Relaxed structures: SrCa2LaNi

In SrCa2LaNi, a fraction x of the Sr atoms was replaced by Ba. Every composition used one cell of 10 atoms with 2 of these sites, and the atoms and the lattice relaxed.

SrCa2LaNi (P4/mmm), relaxed in optB86b-vdW (VASP):
{"group": "P4/mmm", "cell": {"a": 5.727, "c": 5.358}, "sites": [["Ca", "2e", 0, 0.5, 0.5], ["La", "1c", 0.5, 0.5, 0], ["Ni", "1d", 0.5, 0.5, 0.5], ["Sr", "1a", 0, 0, 0]]}

SrCa2LaNi (P4/mmm), relaxed in r2SCAN+SOC (our DFT code):
{"group": "P4/mmm", "cell": {"a": 5.846, "c": 5.331}, "sites": [["Ca", "2e", 0, 0.5, 0.5], ["La", "1c", 0.5, 0.5, 0], ["Ni", "1d", 0.5, 0.5, 0.5], ["Sr", "1a", 0, 0, 0]]}

SrCa2LaNi (P4/mmm), relaxed in OFR2 (VASP):
{"group": "P4/mmm", "cell": {"a": 5.786, "c": 5.279}, "sites": [["Ca", "2e", 0, 0.5, 0.5], ["La", "1c", 0.5, 0.5, 0], ["Ni", "1d", 0.5, 0.5, 0.5], ["Sr", "1a", 0, 0, 0]]}

SrCa2LaNi (P4/mmm), relaxed in AM05 (SIESTA):
{"group": "P4/mmm", "cell": {"a": 5.713, "c": 5.23}, "sites": [["Ca", "2e", 0, 0.5, 0.5], ["La", "1c", 0.5, 0.5, 0], ["Ni", "1d", 0.5, 0.5, 0.5], ["Sr", "1a", 0, 0, 0]]}

BaSrCa4La2Ni2 (I4/mmm), relaxed in r2SCAN (our DFT code):
{"group": "I4/mmm", "cell": {"a": 8.294, "c": 10.685}, "sites": [["Ba", "2a", 0, 0, 0], ["Ca", "8f", 0.25, 0.25, 0.25], ["La", "4c", 0, 0.5, 0], ["Ni", "4d", 0, 0.5, 0.25], ["Sr", "2b", 0, 0, 0.5]]}

BaSrCa4La2Ni2 (I4/mmm), relaxed in PBEsol (our DFT code):
{"group": "I4/mmm", "cell": {"a": 8.115, "c": 10.598}, "sites": [["Ba", "2a", 0, 0, 0], ["Ca", "8f", 0.25, 0.25, 0.25], ["La", "4c", 0, 0.5, 0], ["Ni", "4d", 0, 0.5, 0.25], ["Sr", "2b", 0, 0, 0.5]]}

BaSrCa4La2Ni2 (I4/mmm), relaxed in optB86b-vdW (VASP):
{"group": "I4/mmm", "cell": {"a": 8.121, "c": 10.738}, "sites": [["Ba", "2a", 0, 0, 0], ["Ca", "8f", 0.25, 0.25, 0.25], ["La", "4c", 0, 0.5, 0], ["Ni", "4d", 0, 0.5, 0.25], ["Sr", "2b", 0, 0, 0.5]]}

BaSrCa4La2Ni2 (I4/mmm), relaxed in r2SCAN+SOC (our DFT code):
{"group": "I4/mmm", "cell": {"a": 8.291, "c": 10.692}, "sites": [["Ba", "2a", 0, 0, 0], ["Ca", "8f", 0.25, 0.25, 0.25], ["La", "4c", 0, 0.5, 0], ["Ni", "4d", 0, 0.5, 0.25], ["Sr", "2b", 0, 0, 0.5]]}

BaSrCa4La2Ni2 (I4/mmm), relaxed in OFR2 (VASP):
{"group": "I4/mmm", "cell": {"a": 8.201, "c": 10.581}, "sites": [["Ba", "2a", 0, 0, 0], ["Ca", "8f", 0.25, 0.25, 0.25], ["La", "4c", 0, 0.5, 0], ["Ni", "4d", 0, 0.5, 0.25], ["Sr", "2b", 0, 0, 0.5]]}

BaSrCa4La2Ni2 (I4/mmm), relaxed in HISS (our DFT code):
{"group": "I4/mmm", "cell": {"a": 8.372, "c": 10.762}, "sites": [["Ba", "2a", 0, 0, 0], ["Ca", "8f", 0.25, 0.25, 0.25], ["La", "4c", 0, 0.5, 0], ["Ni", "4d", 0, 0.5, 0.25], ["Sr", "2b", 0, 0, 0.5]]}

BaSrCa4La2Ni2 (I4/mmm), relaxed in HSE06 (our DFT code):
{"group": "I4/mmm", "cell": {"a": 8.325, "c": 10.768}, "sites": [["Ba", "2a", 0, 0, 0], ["Ca", "8f", 0.25, 0.25, 0.25], ["La", "4c", 0, 0.5, 0], ["Ni", "4d", 0, 0.5, 0.25], ["Sr", "2b", 0, 0, 0.5]]}

BaSrCa4La2Ni2 (I4/mmm), relaxed in AM05 (SIESTA):
{"group": "I4/mmm", "cell": {"a": 8.098, "c": 10.479}, "sites": [["Ba", "2a", 0, 0, 0], ["Ca", "8f", 0.25, 0.25, 0.25], ["La", "4c", 0, 0.5, 0], ["Ni", "4d", 0, 0.5, 0.25], ["Sr", "2b", 0, 0, 0.5]]}

BaCa2LaNi (P4/mmm), relaxed in optB86b-vdW (VASP):
{"group": "P4/mmm", "cell": {"a": 5.776, "c": 5.369}, "sites": [["Ba", "1a", 0, 0, 0], ["Ca", "2e", 0, 0.5, 0.5], ["La", "1c", 0.5, 0.5, 0], ["Ni", "1d", 0.5, 0.5, 0.5]]}

BaCa2LaNi (P4/mmm), relaxed in OFR2 (VASP):
{"group": "P4/mmm", "cell": {"a": 5.832, "c": 5.292}, "sites": [["Ba", "1a", 0, 0, 0], ["Ca", "2e", 0, 0.5, 0.5], ["La", "1c", 0.5, 0.5, 0], ["Ni", "1d", 0.5, 0.5, 0.5]]}

BaCa2LaNi (P4/mmm), relaxed in HISS (our DFT code):
{"group": "P4/mmm", "cell": {"a": 5.958, "c": 5.383}, "sites": [["Ba", "1a", 0, 0, 0], ["Ca", "2e", 0, 0.5, 0.5], ["La", "1c", 0.5, 0.5, 0], ["Ni", "1d", 0.5, 0.5, 0.5]]}

BaCa2LaNi (P4/mmm), relaxed in HSE06 (our DFT code):
{"group": "P4/mmm", "cell": {"a": 5.929, "c": 5.384}, "sites": [["Ba", "1a", 0, 0, 0], ["Ca", "2e", 0, 0.5, 0.5], ["La", "1c", 0.5, 0.5, 0], ["Ni", "1d", 0.5, 0.5, 0.5]]}
